CuSbF2Cl2 (Pmn21)

The starting structure is that of SnFCl (Pnma), with Sn replaced by equal parts of Cu and Sb in one ordered arrangement.

PBE+D3(BJ): plane-wave DFT (VASP), gave the structure
PBEsol0: hybrid DFT (VASP), at the PBE+D3(BJ) geometry
SevenNet-l3i5+D3(BJ): machine-learned potential, relaxed for itself

Computing times, on virtual CPUs of a shared server
Method | k-points | One run
PBE+D3(BJ) (VASP) | 7×4×3 | 4.6 min on 1 CPU
r2SCAN (VASP) | 7×4×3 | 5.4 min on 4 CPUs
PBEsol0 (VASP) | 4×2×2 | 6 min on 8 CPUs
SevenNet-l3i5+D3(BJ) | n/a | under 1 s on 1 CPU
One run is the wall time to compute the 12-atom cell from scratch, at fixed geometry with those k-points, plus any analysis of its bands, orbitals and charges, which differs between methods.

A machine-learned potential finds that this structure, once disturbed, distorts and gains at least 50 meV per atom. In PBE+D3(BJ), the conduction edge lies off the points of symmetry and was only roughly located, which at times puts the electron mass 10% or more off.

Property | PBE+D3(BJ) | PBEsol0 | SevenNet-l3i5+D3(BJ)
Band gap (eV) | 0.97 | 2.92 | n/a
Formation energy (eV/atom) | −1.237 | n/a | −1.284
Volume per atom (Å³) | 18.28 | n/a | 18.44
Harmonic-mean electron mass (m_e) | 0.651 | n/a | n/a

In PBE+D3(BJ) the gap is indirect; the valence edge is mainly Cu d.

At 0 K, SevenNet-l3i5+D3(BJ) finds it unstable, with imaginary vibration at the zone centre (down to 61i cm⁻¹).

The crystal is orthorhombic (Pmn21). Its primitive cell in fractional coordinates:
a, b, c = 3.65, 6.624, 9.074 Å; α, β, γ = 90°, 90°, 90°
F 0 0.621 0.9519
F 0.5 0.8981 0.0284
F 0 0.1019 0.5284
F 0.5 0.379 0.4519
Cl 0 0.7604 0.3069
Cl 0.5 0.7272 0.6743
Cl 0 0.2728 0.1743
Cl 0.5 0.2396 0.8069
Cu 0.5 0.8702 0.4534
Cu 0 0.1298 0.9534
Sb 0 0.3959 0.5851
Sb 0.5 0.6041 0.0851

Cu has 3 Cl at 2.22 to 2.37 Å; Sb has 3 F at 2.01 to 2.19 Å.